Relaxed structures: HfZrTi2Si8

In HfZrTi2Si8, one Zr atom in 4 was replaced by Sc, Nb or Lu. All runs used one cell of 48 atoms, in which the atoms and the lattice relaxed.

HfZrTi2Si8 (Pmm2), relaxed in r2SCAN:
{"group": "Pmm2", "cell": {"a": 3.602, "b": 3.615, "c": 14.11}, "sites": [["Hf", "1c", 0.5, 0, 0.3877], ["Si", "1a", 0, 0, 0.2376], ["Si", "1a", 0, 0, 0.5518], ["Si", "1b", 0, 0.5, 0.4431], ["Si", "1b", 0, 0.5, 0.7641], ["Si", "1c", 0.5, 0, 0.0565], ["Si", "1c", 0.5, 0, 0.7637], ["Si", "1d", 0.5, 0.5, 0.2377], ["Si", "1d", 0.5, 0.5, 0.9446], ["Ti", "1a", 0, 0, 0.9041], ["Ti", "1b", 0, 0.5, 0.098], ["Zr", "1d", 0.5, 0.5, 0.6111]]}

HfZrTi2Si8 (Pmm2), relaxed in PBEsol:
{"group": "Pmm2", "cell": {"a": 3.592, "b": 3.606, "c": 13.896}, "sites": [["Hf", "1c", 0.5, 0, 0.389], ["Si", "1a", 0, 0, 0.2378], ["Si", "1a", 0, 0, 0.5544], ["Si", "1b", 0, 0.5, 0.4416], ["Si", "1b", 0, 0.5, 0.7636], ["Si", "1c", 0.5, 0, 0.0582], ["Si", "1c", 0.5, 0, 0.763], ["Si", "1d", 0.5, 0.5, 0.2381], ["Si", "1d", 0.5, 0.5, 0.9426], ["Ti", "1a", 0, 0, 0.9044], ["Ti", "1b", 0, 0.5, 0.0974], ["Zr", "1d", 0.5, 0.5, 0.61]]}

Sc substituting for Zr in HfZrTi2Si8 (Pmm2), 1 in 4, relaxed in r2SCAN:
{"group": "Fmm2", "cell": {"a": 7.223, "b": 14.402, "c": 28.259}, "sites": [["Hf", "8b", 0.25, 0.25, 0.3187], ["Hf", "8d", 0.2494, 0, 0.8188], ["Sc", "4a", 0, 0, 0.4302], ["Si", "4a", 0, 0, 0.0971], ["Si", "4a", 0, 0, 0.244], ["Si", "4a", 0, 0, 0.5975], ["Si", "4a", 0, 0, 0.7439], ["Si", "8b", 0.25, 0.25, 0.0069], ["Si", "8b", 0.25, 0.25, 0.1531], ["Si", "8c", 0, 0.1245, 0.5067], ["Si", "8c", 0, 0.1248, 0.3472], ["Si", "8c", 0, 0.1249, 0.0072], ["Si", "8c", 0, 0.1255, 0.8468], ["Si", "8c", 0, 0.2499, 0.2438], ["Si", "8c", 0, 0.25, 0.0972], ["Si", "8d", 0.249, 0, 0.5066], ["Si", "8d", 0.2497, 0, 0.1532], ["Si", "16e", 0.2495, 0.1246, 0.401], ["Si", "16e", 0.25, 0.125, 0.2438], ["Ti", "8c", 0, 0.125, 0.174], ["Ti", "8c", 0, 0.125, 0.6739], ["Ti", "16e", 0.2499, 0.1249, 0.5771], ["Zr", "4a", 0, 0, 0.9307], ["Zr", "8c", 0, 0.2499, 0.4306]]}

Sc substituting for Zr in HfZrTi2Si8 (Pmm2), 1 in 4, relaxed in PBEsol:
{"group": "Fmm2", "cell": {"a": 7.198, "b": 14.367, "c": 27.835}, "sites": [["Hf", "8b", 0.25, 0.25, 0.1807], ["Hf", "8d", 0.2494, 0, 0.6805], ["Sc", "4a", 0, 0, 0.0704], ["Si", "4a", 0, 0, 0.2559], ["Si", "4a", 0, 0, 0.4039], ["Si", "4a", 0, 0, 0.7559], ["Si", "4a", 0, 0, 0.9036], ["Si", "8b", 0.25, 0.25, 0.346], ["Si", "8b", 0.25, 0.25, 0.4934], ["Si", "8c", 0, 0.1245, 0.9938], ["Si", "8c", 0, 0.1248, 0.1535], ["Si", "8c", 0, 0.1248, 0.4932], ["Si", "8c", 0, 0.1254, 0.6537], ["Si", "8c", 0, 0.2499, 0.256], ["Si", "8c", 0, 0.25, 0.4039], ["Si", "8d", 0.2487, 0, 0.9939], ["Si", "8d", 0.2497, 0, 0.3459], ["Si", "16e", 0.249, 0.1244, 0.0976], ["Si", "16e", 0.25, 0.125, 0.2561], ["Ti", "8c", 0, 0.125, 0.3263], ["Ti", "8c", 0, 0.125, 0.8264], ["Ti", "16e", 0.2498, 0.1249, 0.9228], ["Zr", "4a", 0, 0, 0.5699], ["Zr", "8c", 0, 0.2499, 0.57]]}

Nb substituting for Zr in HfZrTi2Si8 (Pmm2), 1 in 4, relaxed in r2SCAN:
{"group": "Fmm2", "cell": {"a": 7.223, "b": 14.363, "c": 28.105}, "sites": [["Hf", "8b", 0.25, 0.25, 0.3197], ["Hf", "8d", 0.2499, 0, 0.8191], ["Nb", "4a", 0, 0, 0.4324], ["Si", "4a", 0, 0, 0.0968], ["Si", "4a", 0, 0, 0.2438], ["Si", "4a", 0, 0, 0.5968], ["Si", "4a", 0, 0, 0.7439], ["Si", "8b", 0.25, 0.25, 0.0062], ["Si", "8b", 0.25, 0.25, 0.1531], ["Si", "8c", 0, 0.124, 0.3467], ["Si", "8c", 0, 0.1244, 0.506], ["Si", "8c", 0, 0.1245, 0.8478], ["Si", "8c", 0, 0.1249, 0.0066], ["Si", "8c", 0, 0.2499, 0.2443], ["Si", "8c", 0, 0.25, 0.597], ["Si", "8d", 0.2486, 0, 0.5056], ["Si", "8d", 0.2498, 0, 0.6529], ["Si", "16e", 0.2465, 0.1227, 0.4023], ["Si", "16e", 0.25, 0.1251, 0.2441], ["Ti", "8c", 0, 0.125, 0.6739], ["Ti", "8c", 0, 0.125, 0.1738], ["Ti", "16e", 0.2493, 0.1249, 0.5761], ["Zr", "4a", 0, 0, 0.9305], ["Zr", "8c", 0, 0.2495, 0.9302]]}

Nb substituting for Zr in HfZrTi2Si8 (Pmm2), 1 in 4, relaxed in PBEsol:
{"group": "Fmm2", "cell": {"a": 7.208, "b": 14.323, "c": 27.687}, "sites": [["Hf", "8b", 0.25, 0.25, 0.1797], ["Hf", "8d", 0.2499, 0, 0.1802], ["Nb", "4a", 0, 0, 0.0685], ["Si", "4a", 0, 0, 0.256], ["Si", "4a", 0, 0, 0.4041], ["Si", "4a", 0, 0, 0.7559], ["Si", "4a", 0, 0, 0.9041], ["Si", "8b", 0.25, 0.25, 0.346], ["Si", "8b", 0.25, 0.25, 0.4941], ["Si", "8c", 0, 0.1242, 0.1542], ["Si", "8c", 0, 0.1245, 0.9941], ["Si", "8c", 0, 0.1245, 0.6532], ["Si", "8c", 0, 0.1248, 0.4936], ["Si", "8c", 0, 0.2499, 0.4039], ["Si", "8c", 0, 0.2499, 0.2555], ["Si", "8d", 0.2487, 0, 0.9946], ["Si", "8d", 0.2499, 0, 0.8462], ["Si", "16e", 0.2467, 0.1229, 0.0966], ["Si", "16e", 0.25, 0.1251, 0.7559], ["Ti", "8c", 0, 0.125, 0.8263], ["Ti", "8c", 0, 0.125, 0.3265], ["Ti", "16e", 0.2491, 0.1249, 0.9236], ["Zr", "4a", 0, 0, 0.57], ["Zr", "8c", 0, 0.2494, 0.5703]]}

Lu substituting for Zr in HfZrTi2Si8 (Pmm2), 1 in 4, relaxed in r2SCAN:
{"group": "Fmm2", "cell": {"a": 7.229, "b": 14.417, "c": 28.345}, "sites": [["Hf", "8b", 0.25, 0.25, 0.1819], ["Hf", "8d", 0.2496, 0, 0.6815], ["Lu", "4a", 0, 0, 0.0699], ["Si", "4a", 0, 0, 0.2561], ["Si", "4a", 0, 0, 0.4025], ["Si", "4a", 0, 0, 0.7562], ["Si", "4a", 0, 0, 0.9023], ["Si", "8b", 0.25, 0.25, 0.3467], ["Si", "8b", 0.25, 0.25, 0.4927], ["Si", "8c", 0, 0.125, 0.4926], ["Si", "8c", 0, 0.1252, 0.9923], ["Si", "8c", 0, 0.1254, 0.1532], ["Si", "8c", 0, 0.1257, 0.6541], ["Si", "8c", 0, 0.2499, 0.2565], ["Si", "8c", 0, 0.25, 0.9025], ["Si", "8d", 0.2493, 0, 0.4924], ["Si", "8d", 0.2498, 0, 0.3466], ["Si", "16e", 0.2481, 0.1261, 0.6], ["Si", "16e", 0.2499, 0.125, 0.2564], ["Ti", "8c", 0, 0.1249, 0.3259], ["Ti", "8c", 0, 0.125, 0.826], ["Ti", "16e", 0.2497, 0.125, 0.4224], ["Zr", "4a", 0, 0, 0.5692], ["Zr", "8c", 0, 0.2495, 0.0691]]}

Lu substituting for Zr in HfZrTi2Si8 (Pmm2), 1 in 4, relaxed in PBEsol:
{"group": "Fmm2", "cell": {"a": 7.211, "b": 14.381, "c": 27.901}, "sites": [["Hf", "8b", 0.25, 0.25, 0.1811], ["Hf", "8d", 0.2495, 0, 0.6808], ["Lu", "4a", 0, 0, 0.0705], ["Si", "4a", 0, 0, 0.2559], ["Si", "4a", 0, 0, 0.4036], ["Si", "4a", 0, 0, 0.756], ["Si", "4a", 0, 0, 0.9033], ["Si", "8b", 0.25, 0.25, 0.3459], ["Si", "8b", 0.25, 0.25, 0.4931], ["Si", "8c", 0, 0.125, 0.4929], ["Si", "8c", 0, 0.1251, 0.9928], ["Si", "8c", 0, 0.1253, 0.154], ["Si", "8c", 0, 0.1256, 0.6547], ["Si", "8c", 0, 0.2499, 0.2562], ["Si", "8c", 0, 0.25, 0.9035], ["Si", "8d", 0.2495, 0, 0.4929], ["Si", "8d", 0.2498, 0, 0.3458], ["Si", "16e", 0.2485, 0.1259, 0.5986], ["Si", "16e", 0.2499, 0.125, 0.2562], ["Ti", "8c", 0, 0.1249, 0.3262], ["Ti", "8c", 0, 0.125, 0.8263], ["Ti", "16e", 0.2497, 0.125, 0.4224], ["Zr", "4a", 0, 0, 0.5699], ["Zr", "8c", 0, 0.2496, 0.0698]]}
